Crystal record: LiScTe2 (R3m)

This crystal was modelled from LiInTe2 (R3m; itself made from ZnTe by substitution) by replacing In by Sc.

The geometry is from PBEsol (GPAW, 550 eV cutoff) under symmetry constraints. Values from the machine-learned potential SevenNet-0 follow a separate relaxation.

Computing times, on virtual CPUs of a shared server
Method | k-points | One run
PBEsol (GPAW) | 10×10×10 | 5.1 min on 2 CPUs
SevenNet-0 | n/a | under 1 s on 1 CPU
One run is the wall time to compute the 4-atom cell from scratch, at fixed geometry with those k-points, plus any analysis of its bands, orbitals and charges, which differs between methods.

Spin-orbit coupling is left out of the properties listed below, though the crystal holds Te.

The crystal is trigonal (R3m). Its primitive cell in POSCAR format:
LiScTe2
1.0
-2.2977 -1.3266 -7.1292
0 2.6531 -7.1292
2.2977 -1.3266 -7.1292
Li Sc Te
1 1 2
Direct
0.739 0.739 0.739
0.2563 0.2563 0.2563
0.8753 0.8753 0.8753
0.3794 0.3794 0.3794

Li has 4 Te at 2.71 to 2.91 Å; Sc has 4 Te at 2.63 to 2.84 Å.

At 0 K, SevenNet-0 finds no imaginary vibration in a supercell of 32 atoms.

Property | Method and value
Band gap (eV) | PBEsol gives 1.26
Formation energy (eV/atom) | PBEsol gives −0.886, SevenNet-0 gives −1.010
Volume per atom (Å³) | PBEsol gives 32.60, SevenNet-0 gives 34.10
Bulk modulus (GPa) | SevenNet-0 gives 20

In PBEsol the gap is indirect; the valence edge is mainly Te p; the conduction edge is mainly Sc d.